Relaxed structures: GeSi3

In GeSi3, one Ge atom in 8 (next to 3 Ge and 1 Si) was replaced by Sb or Bi. All runs used one cell of 32 atoms, in which the atoms and the lattice relaxed.

Sb substituting for Ge (next to 3 Ge and 1 Si) in GeSi3 (Pm), 1 in 8, relaxed in r2SCAN:
32
Lattice="-6.7707 -3.8829 -0.007 6.7707 -3.8829 0.007 0.0133 -3.8829 12.8067" pbc="T T T"
Ge 1.115 -5.824 0.41
Si -2.253 -3.883 0.4
Si 4.518 -3.883 0.407
Ge 1.119 -1.941 0.372
Si 1.115 -5.824 2.837
Si -2.249 -3.877 2.772
Si 4.522 -3.888 2.779
Si 1.115 -1.941 2.792
Si -4.498 -3.894 3.503
Si 2.272 -3.872 3.51
Si -1.152 -5.824 3.566
Si -1.13 -1.941 3.578
Ge 2.376 -7.893 5.902
Si -1.287 -5.824 5.933
Ge 2.376 -3.755 5.902
Si 5.62 -5.824 5.968
Si -2.213 -7.783 6.826
Ge -5.692 -5.824 6.813
Sb 1.111 -5.824 6.809
Si -2.213 -3.866 6.826
Si -2.242 -7.771 9.209
Si 4.528 -7.761 9.216
Ge 1.128 -9.707 9.272
Ge 1.136 -5.824 9.437
Si -1.156 -9.707 10.032
Si -1.188 -5.824 10.041
Si 2.329 -7.796 10.067
Si -4.442 -7.736 10.059
Si -1.149 -9.707 12.409
Si -4.457 -7.755 12.422
Si 2.314 -7.777 12.429
Si -1.159 -5.824 12.41

Sb substituting for Ge (next to 3 Ge and 1 Si) in GeSi3 (Pm), 1 in 8, relaxed in PBEsol:
32
Lattice="-6.755 -3.8813 -0.0057 6.755 -3.8813 0.0057 0.011 -3.8813 12.7627" pbc="T T T"
Ge 1.113 -5.822 0.409
Si -2.244 -3.882 0.398
Si 4.511 -3.881 0.404
Ge 1.116 -1.941 0.363
Si 1.11 -5.822 2.832
Si -2.242 -3.875 2.763
Si 4.513 -3.887 2.769
Si 1.11 -1.941 2.781
Si -4.489 -3.892 3.481
Si 2.266 -3.87 3.487
Si -1.152 -5.822 3.553
Si -1.129 -1.941 3.563
Ge 2.371 -7.898 5.876
Si -1.285 -5.822 5.915
Si 5.599 -5.822 5.943
Ge 2.371 -3.746 5.876
Si -2.206 -7.781 6.806
Ge -5.687 -5.822 6.795
Sb 1.115 -5.822 6.783
Si -2.206 -3.863 6.806
Ge 1.121 -9.703 9.248
Si -2.238 -7.769 9.179
Si 4.517 -7.756 9.185
Ge 1.133 -5.822 9.414
Si -1.161 -9.703 10.001
Si 2.323 -7.794 10.033
Si -4.432 -7.731 10.028
Si -1.192 -5.822 10.003
Si -1.151 -9.703 12.37
Si -4.447 -7.751 12.385
Si 2.308 -7.774 12.391
Si -1.162 -5.822 12.366

Bi substituting for Ge (next to 3 Ge and 1 Si) in GeSi3 (Pm), 1 in 8, relaxed in r2SCAN:
32
Lattice="-6.7627 -3.8995 -0.0012 6.7627 -3.8995 0.0012 0.0022 -3.8995 12.8551" pbc="T T T"
Ge 1.117 -5.849 0.421
Si -2.244 -3.9 0.403
Si 4.518 -3.899 0.404
Ge 1.119 -1.95 0.361
Si -2.244 -3.894 2.773
Si 4.519 -3.905 2.774
Si 1.109 -1.95 2.785
Si 1.114 -5.849 2.852
Si -4.494 -3.918 3.511
Si 2.269 -3.881 3.512
Si -1.163 -5.849 3.576
Si -1.135 -1.95 3.591
Ge 2.388 -7.967 5.896
Si -1.341 -5.849 5.937
Ge 2.388 -3.731 5.896
Si 5.602 -5.849 5.982
Ge -5.683 -5.849 6.841
Si -2.217 -7.811 6.852
Bi 1.113 -5.849 6.854
Si -2.217 -3.888 6.852
Si -2.251 -7.801 9.243
Si 4.512 -7.797 9.244
Ge 1.122 -9.749 9.304
Ge 1.129 -5.849 9.551
Si -1.167 -9.749 10.067
Si -4.444 -7.761 10.118
Si 2.319 -7.837 10.119
Si -1.207 -5.849 10.091
Si -1.159 -9.749 12.452
Si -4.461 -7.782 12.479
Si 2.302 -7.816 12.481
Si -1.179 -5.849 12.458

Bi substituting for Ge (next to 3 Ge and 1 Si) in GeSi3 (Pm), 1 in 8, relaxed in PBEsol:
32
Lattice="-6.753 -3.8936 -0.0023 6.753 -3.8936 0.0023 0.0044 -3.8936 12.8137" pbc="T T T"
Ge 1.115 -1.947 0.349
Ge 1.114 -5.84 0.422
Si -2.239 -3.895 0.401
Si 4.514 -3.892 0.403
Si 1.109 -5.84 2.85
Si -2.239 -3.887 2.764
Si 4.514 -3.9 2.767
Si 1.106 -1.947 2.771
Si -4.488 -3.912 3.488
Si 2.265 -3.875 3.49
Si -1.163 -5.84 3.564
Si -1.132 -1.947 3.576
Ge 2.39 -7.964 5.872
Si -1.337 -5.84 5.92
Ge 2.39 -3.716 5.872
Si 5.592 -5.84 5.96
Si -2.209 -7.802 6.832
Ge -5.682 -5.84 6.824
Bi 1.118 -5.84 6.831
Si -2.209 -3.879 6.832
Si -2.245 -7.792 9.214
Si 4.508 -7.783 9.216
Ge 1.118 -9.734 9.281
Ge 1.13 -5.84 9.531
Si -1.168 -9.734 10.039
Si 2.321 -7.828 10.089
Si -4.432 -7.746 10.086
Si -1.208 -5.84 10.054
Si -1.156 -9.734 12.415
Si -4.45 -7.769 12.443
Si 2.303 -7.806 12.446
Si -1.178 -5.84 12.416
